Computed properties of AgPt3Au2 (C2)

This crystal was modelled from Au (Fm-3m) by replacing 66.7% of the Au by Ag in an ordered pattern, then replacing 75% of the Ag by Pt in an ordered pattern.

Structure relaxed by r2SCAN in our DFT code. Also run on that structure: optB88-vdW (VASP). Relaxed separately: PBEsol (our DFT code) and the machine-learned potential PET-OMat-S.

Computing times, on virtual CPUs of a shared Intel Xeon (Granite Rapids) server
Method | k-points | One run
r2SCAN (our DFT code) | 8×10×10 | 5.6 min on 2 CPUs
r2SCAN (VASP) | 8×10×10 | not given
PBEsol (our DFT code) | 8×10×10 | 6.5 min on 1 CPU
optB88-vdW (VASP) | 8×10×10 | not given
PET-OMat-S | n/a | under 1 s on 1 CPU
One run is the wall time to compute the 6-atom cell from scratch, at fixed geometry with those k-points, plus any analysis of its bands, orbitals and charges, which differs between methods.

The density of states is a broadened average over interpolated bands, and can be 20% or more from the value at the Fermi level itself.

{"space_group": "C2 (No. 5)", "abc_angstrom": [4.93, 8.567, 4.861], "angles": [90, 108.07, 90], "sites": [["Au", "2a", 0, 0.0041, 0], ["Pt", "2a", 0, 0.3336, 0], ["Ag", "2a", 0, 0.6651, 0], ["Pt", "2b", 0, 0.1721, 0.5], ["Pt", "2b", 0, 0.4929, 0.5], ["Au", "2b", 0, 0.8322, 0.5]]}

Property | Method and value
Formation energy (eV/atom) | r2SCAN gives 0.015, PBEsol gives 0.033, PET-OMat-S gives 0.016
Volume per atom (Å³) | r2SCAN gives 16.27, PBEsol gives 15.87, PET-OMat-S gives 16.63
Bulk modulus (GPa) | PET-OMat-S gives 174
Density of states within 0.4 eV of E_F (states/eV per atom) | r2SCAN gives 0.70, PBEsol gives 0.80, optB88-vdW gives 0.78

It has no band gap in r2SCAN, and the states at the Fermi level are mainly Pt d. The force field EAM disagrees on the bulk modulus, giving 218 GPa.

At 0 K, PET-OMat-S finds no imaginary vibration in a supercell of 48 atoms. Its r2SCAN energy of mixing from Ag2Au and Pt2Au in the C2/c structure is −23 meV/atom.